Relaxed structures: Zr2Ti2NbN5

Films of Zr2Ti2NbN5 with (010) faces were cut to different thicknesses. Each has the bulk's composition, and bare surfaces. Indices refer to the conventional cell of the ordered crystal (Immm). The in-plane lattice was held at the bulk's, and all atoms relaxed.

Zr2Ti2NbN5 (Immm), relaxed in PBEsol (Quantum ESPRESSO):
{"group": "Immm", "cell": {"a": 3.099, "b": 4.406, "c": 15.512}, "sites": [["N", "2d", 0, 0.5, 0], ["N", "4j", 0, 0.5, 0.1942], ["N", "4j", 0, 0.5, 0.4027], ["Nb", "2a", 0, 0, 0], ["Ti", "4i", 0, 0, 0.4042], ["Zr", "4i", 0, 0, 0.1981]]}

The (010) surface of Zr2Ti2NbN5 (Immm), 4.4 Å film, relaxed in PBEsol (Quantum ESPRESSO):
20
Lattice="15.5119 0 0 0 3.0988 0 0 0 15.2039" pbc="T T F"
N 6.222 0 6.339
N 9.29 0 6.339
Zr 4.63 1.549 6.49
Nb 7.756 1.549 6.532
Zr 10.881 1.549 6.49
N 0 0 6.566
N 2.974 0 6.554
N 12.538 0 6.554
Ti 1.47 1.549 6.755
Ti 14.042 1.549 6.755
Ti 6.286 0 8.449
Ti 9.226 0 8.449
N 7.756 1.549 8.638
Nb 0 0 8.672
Zr 3.126 0 8.714
Zr 12.386 0 8.714
N 4.782 1.549 8.65
N 10.73 1.549 8.65
N 1.534 1.549 8.865
N 13.978 1.549 8.865

The (010) surface of Zr2Ti2NbN5 (Immm), 6.6 Å film, relaxed in PBEsol (Quantum ESPRESSO):
30
Lattice="15.5119 0 0 0 3.0988 0 0 0 17.4078" pbc="T T F"
N 2.995 0 6.411
N 6.244 0 6.438
N 9.267 0 6.438
N 12.517 0 6.411
N 0 0 6.471
Zr 4.631 1.549 6.571
Zr 10.88 1.549 6.571
Ti 1.481 1.549 6.695
Nb 7.756 1.549 6.733
Ti 14.031 1.549 6.695
Nb 0 0 8.704
Zr 3.086 0 8.704
Ti 6.186 0 8.704
Ti 9.326 0 8.704
Zr 12.426 0 8.704
N 1.513 1.549 8.704
N 4.729 1.549 8.704
N 7.756 1.549 8.704
N 10.783 1.549 8.704
N 13.999 1.549 8.704
Ti 1.481 1.549 10.712
Nb 7.756 1.549 10.674
Ti 14.031 1.549 10.712
Zr 4.631 1.549 10.837
Zr 10.88 1.549 10.837
N 0 0 10.937
N 2.995 0 10.997
N 6.244 0 10.97
N 9.267 0 10.97
N 12.517 0 10.997

The (010) surface of Zr2Ti2NbN5 (Immm), 8.8 Å film, relaxed in PBEsol (Quantum ESPRESSO):
40
Lattice="15.5119 0 0 0 3.0988 0 0 0 19.6117" pbc="T T F"
N 6.232 0 6.403
N 9.28 0 6.403
N 0 0 6.482
N 2.993 0 6.463
N 12.519 0 6.463
Zr 4.634 1.549 6.523
Zr 10.878 1.549 6.523
Ti 1.453 1.549 6.702
Nb 7.756 1.549 6.668
Ti 14.059 1.549 6.702
Ti 6.255 0 8.634
Ti 9.257 0 8.634
N 4.735 1.549 8.629
N 10.777 1.549 8.629
Nb 0 0 8.69
Zr 3.064 0 8.737
Zr 12.448 0 8.737
N 7.756 1.549 8.718
N 1.51 1.549 8.771
N 14.002 1.549 8.771
N 6.246 0 10.841
N 9.266 0 10.841
N 0 0 10.894
Zr 4.692 1.549 10.875
Nb 7.756 1.549 10.922
Zr 10.82 1.549 10.875
N 3.021 0 10.983
N 12.491 0 10.983
Ti 1.501 1.549 10.978
Ti 14.011 1.549 10.978
Nb 0 0 12.944
Ti 6.303 0 12.91
Ti 9.209 0 12.91
Zr 3.122 0 13.089
Zr 12.39 0 13.089
N 4.763 1.549 13.148
N 7.756 1.549 13.13
N 10.748 1.549 13.148
N 1.524 1.549 13.209
N 13.988 1.549 13.209
